Relaxed structures: BeCdSn2P4

In BeCdSn2P4, one Sn atom in 8 (site 1 of 2) was replaced by Ga, In or Sb. All runs used one cell of 32 atoms, in which the atoms and the lattice relaxed.

Ga substituting for Sn (site 1 of 2) in BeCdSn2P4 (I-4), 1 in 8, relaxed in r2SCAN:
{"group": "I-4", "cell": {"a": 7.911, "c": 22.668}, "sites": [["Be", "8g", 0.2461, 0.7506, 0.6236], ["Cd", "4e", 0, 0, 0.2487], ["Cd", "4f", 0, 0.5, 0.5023], ["Ga", "2b", 0, 0, 0.5], ["P", "8g", 0.0241, 0.2533, 0.8192], ["P", "8g", 0.0244, 0.7503, 0.0677], ["P", "8g", 0.0255, 0.2508, 0.318], ["P", "8g", 0.0258, 0.7651, 0.5646], ["Sn", "2a", 0, 0, 0], ["Sn", "2c", 0, 0.5, 0.25], ["Sn", "2d", 0, 0.5, 0.75], ["Sn", "8g", 0.2451, 0.2479, 0.6231]]}

Ga substituting for Sn (site 1 of 2) in BeCdSn2P4 (I-4), 1 in 8, relaxed in PBE:
{"group": "I-4", "cell": {"a": 7.958, "c": 22.83}, "sites": [["Be", "8g", 0.2462, 0.7504, 0.6236], ["Cd", "4e", 0, 0, 0.2488], ["Cd", "4f", 0, 0.5, 0.5023], ["Ga", "2b", 0, 0, 0.5], ["P", "8g", 0.0259, 0.2524, 0.8193], ["P", "8g", 0.0262, 0.7496, 0.0679], ["P", "8g", 0.0272, 0.2501, 0.3183], ["P", "8g", 0.0275, 0.7644, 0.5648], ["Sn", "2a", 0, 0, 0], ["Sn", "2c", 0, 0.5, 0.25], ["Sn", "2d", 0, 0.5, 0.75], ["Sn", "8g", 0.2452, 0.2481, 0.6231]]}

In substituting for Sn (site 1 of 2) in BeCdSn2P4 (I-4), 1 in 8, relaxed in r2SCAN:
{"group": "I-4", "cell": {"a": 7.926, "c": 22.932}, "sites": [["Be", "8g", 0.2468, 0.2503, 0.8747], ["Cd", "4e", 0, 0, 0.2518], ["Cd", "4f", 0, 0.5, 0.5011], ["In", "2b", 0, 0, 0.5], ["P", "8g", 0.024, 0.2493, 0.8167], ["P", "8g", 0.0242, 0.7515, 0.0677], ["P", "8g", 0.0251, 0.2534, 0.3186], ["P", "8g", 0.0259, 0.7521, 0.5695], ["Sn", "2a", 0, 0, 0], ["Sn", "2c", 0, 0.5, 0.25], ["Sn", "2d", 0, 0.5, 0.75], ["Sn", "8g", 0.2485, 0.2513, 0.6248]]}

In substituting for Sn (site 1 of 2) in BeCdSn2P4 (I-4), 1 in 8, relaxed in PBE:
{"group": "I-4", "cell": {"a": 7.974, "c": 23.087}, "sites": [["Be", "8g", 0.2467, 0.2502, 0.8747], ["Cd", "4e", 0, 0, 0.2518], ["Cd", "4f", 0, 0.5, 0.5012], ["In", "2b", 0, 0, 0.5], ["P", "8g", 0.0258, 0.2486, 0.8169], ["P", "8g", 0.026, 0.7507, 0.0679], ["P", "8g", 0.027, 0.2526, 0.3188], ["P", "8g", 0.0276, 0.7517, 0.5696], ["Sn", "2a", 0, 0, 0], ["Sn", "2c", 0, 0.5, 0.25], ["Sn", "2d", 0, 0.5, 0.75], ["Sn", "8g", 0.2485, 0.2513, 0.6248]]}

Sb substituting for Sn (site 1 of 2) in BeCdSn2P4 (I-4), 1 in 8, relaxed in r2SCAN:
{"group": "I-4", "cell": {"a": 8.009, "c": 22.664}, "sites": [["Be", "8g", 0.2484, 0.749, 0.1253], ["Cd", "4e", 0, 0, 0.2501], ["Cd", "4f", 0, 0.5, 0.001], ["P", "8g", 0.0247, 0.7481, 0.5691], ["P", "8g", 0.0254, 0.2524, 0.3177], ["P", "8g", 0.026, 0.753, 0.0679], ["P", "8g", 0.0269, 0.2526, 0.8178], ["Sb", "2b", 0, 0, 0.5], ["Sn", "2a", 0, 0, 0], ["Sn", "2c", 0, 0.5, 0.25], ["Sn", "2d", 0, 0.5, 0.75], ["Sn", "8g", 0.2476, 0.2494, 0.1258]]}

Sb substituting for Sn (site 1 of 2) in BeCdSn2P4 (I-4), 1 in 8, relaxed in PBE:
{"group": "I-4", "cell": {"a": 8.06, "c": 22.819}, "sites": [["Be", "8g", 0.2485, 0.7486, 0.1252], ["Cd", "4e", 0, 0, 0.2497], ["Cd", "4f", 0, 0.5, 0.001], ["P", "8g", 0.0266, 0.7479, 0.5691], ["P", "8g", 0.0275, 0.2514, 0.3177], ["P", "8g", 0.0278, 0.7523, 0.068], ["P", "8g", 0.0289, 0.2523, 0.8181], ["Sb", "2b", 0, 0, 0.5], ["Sn", "2a", 0, 0, 0], ["Sn", "2c", 0, 0.5, 0.25], ["Sn", "2d", 0, 0.5, 0.75], ["Sn", "8g", 0.2476, 0.2497, 0.1259]]}

Sb substituting for Sn (site 1 of 2) in BeCdSn2P4 (I-4), 1 in 8, relaxed in r2SCAN+D3(BJ):
{"group": "I-4", "cell": {"a": 7.966, "c": 22.55}, "sites": [["Be", "8g", 0.2485, 0.749, 0.1253], ["Cd", "4e", 0, 0, 0.2501], ["Cd", "4f", 0, 0.5, 0.0011], ["P", "8g", 0.0251, 0.7479, 0.5691], ["P", "8g", 0.0257, 0.2523, 0.3178], ["P", "8g", 0.0264, 0.7529, 0.0679], ["P", "8g", 0.0272, 0.2524, 0.8179], ["Sb", "2b", 0, 0, 0.5], ["Sn", "2a", 0, 0, 0], ["Sn", "2c", 0, 0.5, 0.25], ["Sn", "2d", 0, 0.5, 0.75], ["Sn", "8g", 0.2476, 0.2494, 0.1258]]}
